IrAl2 (P-62m)

The starting structure is a calculated one from the Alexandria database (agm002248192).

Method
The geometry is from r2SCAN (our DFT code, 500 eV cutoff) under symmetry constraints. Values from the hybrid HSE06 (our DFT code) and PBEsol (our DFT code) follow a separate relaxation.

Computing times, on virtual CPUs of a shared AMD EPYC server
Method | k-points | One run
r2SCAN (our DFT code) | 5×5×11 | 42 s on 1 CPU
PBEsol (our DFT code) | 5×5×11 | 28 s on 1 CPU
MS-B86bl (VASP) | 5×5×11 | not given
LAK (VASP) | 5×5×11 | not given
HSE03 (our DFT code) | 5×5×10 | 80 s on 4 CPUs
HSE06 (our DFT code) | 5×5×10 | 92 s on 4 CPUs
One run is the wall time to compute the 9-atom cell from scratch, at fixed geometry with those k-points, plus any analysis of its bands, orbitals and charges, which differs between methods.

The resistivity is only the part that phonons cause in a perfect, ordered crystal, by the Boltzmann equation with harmonic phonons and no thermal expansion. In tests, half of 74 compounds measured 1.1 to 2 times r2SCAN's value, or 1.2 to 2.1 times PBEsol's, in part from their defects. A quarter measured more, carbides often several times as much, and a few about a third less than was computed. Spin-orbit coupling is left out, and can matter with Ir: in tests with Ta, W, Re, Ir and Pt, leaving it out put the resistivity 4 to 36% low. The mean over directions is the inverse of the mean conductivity, and is near a polycrystal's value. HSE06 tends to make a metal's bands too wide and its moments too large, so a GGA is often nearer to measurement. The density of states is a broadened average over interpolated bands, and can be 20% or more from the value at the Fermi level itself.

Structure
Hexagonal, P-62m (No. 189), with a = 7.104 Å, c = 2.973 Å
Al 3f (0, 0.6260, 0), 3g (0, 0.2850, 1/2)
Ir 1a (0, 0, 0), 2d (1/3, 2/3, 1/2)

Properties
Property | r2SCAN | HSE06 | PBEsol
Formation energy (eV/atom) | −0.832 | −0.924 | −0.755
Volume per atom (Å³) | 14.43 | 14.37 | 14.40
Resistivity from phonons at 300 K (mean over directions), in μΩ cm | 10.2 | n/a | 10.3
Bulk modulus (GPa) | n/a | n/a | 183
Density of states at E_F (states/eV per atom) | 0.22 | 0.18 | 0.24
Shear modulus (GPa) | n/a | n/a | 81

It has no band gap in r2SCAN, and the states at the Fermi level are mainly Al p and Ir d. It has none in HSE03 or HSE06 either.

Stability
At 0 K, r2SCAN finds no imaginary vibration in a supercell of 144 atoms.